Relaxed structures: La4CuZn

Films of La4CuZn with (110) faces were cut to different thicknesses. Each has the bulk's composition, and bare surfaces. The in-plane lattice was held at the bulk's, and all atoms relaxed.

La4CuZn (P4/mmm), relaxed in PBEsol:
{"group": "P4/mmm", "cell": {"a": 3.709, "c": 11.612}, "sites": [["Cu", "1a", 0, 0, 0], ["La", "2g", 0, 0, 0.348], ["La", "2h", 0.5, 0.5, 0.1429], ["Zn", "1d", 0.5, 0.5, 0.5]]}

The (110) surface of La4CuZn (P4/mmm), 5.2 Å film, relaxed in r2SCAN:
12
Lattice="12.6184 0 0 0 5.346 0 0 0 15.6223" pbc="T T F"
Zn 6.309 0 6.428
La 4.634 2.673 6.486
La 7.984 2.673 6.486
La 1.822 0 6.596
La 10.797 0 6.596
Cu 0 2.673 6.837
Cu 0 0 8.785
La 1.822 2.673 9.027
La 10.797 2.673 9.027
La 4.634 0 9.137
La 7.984 0 9.137
Zn 6.309 2.673 9.195

The (110) surface of La4CuZn (P4/mmm), 5.2 Å film, relaxed in PBEsol:
12
Lattice="11.6573 0 0 0 5.2457 0 0 0 15.6223" pbc="T T F"
La 1.776 0 6.524
La 9.881 0 6.524
La 4.031 2.623 6.485
La 7.626 2.623 6.485
Zn 5.829 0 6.677
Cu 0 2.623 6.887
Cu 0 0 8.735
Zn 5.829 2.623 8.945
La 4.031 0 9.137
La 7.626 0 9.137
La 1.776 2.623 9.099
La 9.881 2.623 9.099

The (110) surface of La4CuZn (P4/mmm), 7.9 Å film, relaxed in r2SCAN:
18
Lattice="12.6184 0 0 0 5.346 0 0 0 18.2446" pbc="T T F"
Zn 6.309 0 6.533
La 4.646 2.673 6.481
La 7.972 2.673 6.481
La 1.631 0 6.601
La 10.988 0 6.601
Cu 0 2.673 6.777
Cu 0 0 9.122
La 4.42 0 9.122
La 8.199 0 9.122
La 1.879 2.673 9.122
Zn 6.309 2.673 9.122
La 10.739 2.673 9.122
Cu 0 2.673 11.467
La 1.631 0 11.643
La 10.988 0 11.643
Zn 6.309 0 11.711
La 4.646 2.673 11.764
La 7.972 2.673 11.764

The (110) surface of La4CuZn (P4/mmm), 7.9 Å film, relaxed in PBEsol:
18
Lattice="11.6573 0 0 0 5.2457 0 0 0 18.2446" pbc="T T F"
Zn 5.829 0 6.513
La 4.215 2.623 6.487
La 7.442 2.623 6.487
La 1.574 0 6.57
La 10.083 0 6.57
Cu 0 2.623 6.728
Cu 0 0 9.122
La 4.067 0 9.122
La 7.59 0 9.122
La 1.734 2.623 9.122
Zn 5.829 2.623 9.122
La 9.923 2.623 9.122
Cu 0 2.623 11.516
La 1.574 0 11.674
Zn 5.829 0 11.732
La 10.083 0 11.674
La 4.215 2.623 11.758
La 7.442 2.623 11.758

The (110) surface of La4CuZn (P4/mmm), 10.5 Å film, relaxed in r2SCAN:
24
Lattice="12.6184 0 0 0 5.346 0 0 0 20.8669" pbc="T T F"
Zn 6.309 0 6.43
La 4.687 2.673 6.454
La 7.931 2.673 6.454
La 1.609 0 6.598
La 11.009 0 6.598
Cu 0 2.673 6.714
Cu 0 0 9.088
La 4.495 0 9.1
La 8.123 0 9.1
La 1.818 2.673 9.144
La 10.8 2.673 9.144
Zn 6.309 2.673 9.15
La 1.818 0 11.723
Zn 6.309 0 11.717
La 10.8 0 11.723
Cu 0 2.673 11.779
La 4.495 2.673 11.767
La 8.123 2.673 11.767
Cu 0 0 14.153
La 1.609 2.673 14.268
La 11.009 2.673 14.268
La 4.687 0 14.413
La 7.931 0 14.413
Zn 6.309 2.673 14.437

The (110) surface of La4CuZn (P4/mmm), 10.5 Å film, relaxed in PBEsol:
24
Lattice="11.6573 0 0 0 5.2457 0 0 0 20.8669" pbc="T T F"
Zn 5.829 0 6.477
La 4.214 2.623 6.469
La 7.443 2.623 6.469
La 1.586 0 6.612
La 10.071 0 6.612
Cu 0 2.623 6.687
Cu 0 0 9.124
La 4.076 0 9.099
La 7.581 0 9.099
La 1.717 2.623 9.123
Zn 5.829 2.623 9.139
La 9.94 2.623 9.123
La 1.717 0 11.743
Zn 5.829 0 11.727
La 9.94 0 11.743
Cu 0 2.623 11.743
La 4.076 2.623 11.768
La 7.581 2.623 11.768
Cu 0 0 14.18
La 1.586 2.623 14.255
La 10.071 2.623 14.255
La 4.214 0 14.398
La 7.443 0 14.398
Zn 5.829 2.623 14.39
